Triclinic Mg2Cd2SeS3 from first principles

This crystal was modelled from MgCdS2 (P1) by replacing 25% of the S by Se in an ordered pattern.

Structure relaxed by r2SCAN in our DFT code. Also run on that structure: the hybrid HSE06 (VASP). Relaxed separately: PBEsol (our DFT code).

Computing times, on virtual CPUs of a shared AMD EPYC server
Method | k-points | One run
r2SCAN (our DFT code) | 7×4×4 | 2.3 min on 1 CPU
PBEsol (our DFT code) | 7×4×4 | 79 s on 1 CPU
SCAN+rVV10 (VASP) | 7×4×4 | not given
DD-r2SCANH (our DFT code) | 4×2×2 | 72 s on 1 CPU
HSE06 (VASP) | 4×2×2 | not given
One run is the wall time to compute the 8-atom cell from scratch, at fixed geometry with those k-points, plus any analysis of its bands, orbitals and charges, which differs between methods. One run of DD-r2SCANH (our DFT code) leaves out the run for its permittivity.

The formation energy's elemental references include the S8 molecule.

{"space_group": "P1 (No. 1)", "abc_angstrom": [3.958, 6.404, 7.826], "angles": [89.82, 76.77, 88.32], "sites": [["Mg", "1a", 0.0055, 0.0027, 0.0019], ["Mg", "1a", 0.4521, 0.4161, 0.7235], ["Se", "1a", 0.0441, 0.2976, 0.5318], ["S", "1a", 0.2799, 0.7862, 0.7419], ["S", "1a", 0.4904, 0.2356, 0.9972], ["S", "1a", 0.8322, 0.7584, 0.2456], ["Cd", "1a", 0.3434, 0.5039, 0.2407], ["Cd", "1a", 0.8596, 0.9016, 0.5466]]}

Property | Method and value
Band gap (eV) | r2SCAN gives 2.26, HSE06 gives 2.74, PBEsol gives 1.67
Formation energy (eV/atom) | r2SCAN gives −1.150, PBEsol gives −0.943
Volume per atom (Å³) | r2SCAN gives 24.13, PBEsol gives 23.71
Mean static permittivity | r2SCAN gives 9.1, PBEsol gives 9.7

In r2SCAN the gap is direct; the valence edge is mainly Se p and S p; the conduction edge is mainly Cd s, S s and Mg s. The hybrid DD-r2SCANH in our DFT code disagrees on the band gap, giving 3.43 eV.

At 0 K, r2SCAN finds no imaginary vibration at the zone centre. Its r2SCAN energy of mixing from MgCdS2 and MgCdSe2 in the P1 structure is +3 meV/atom.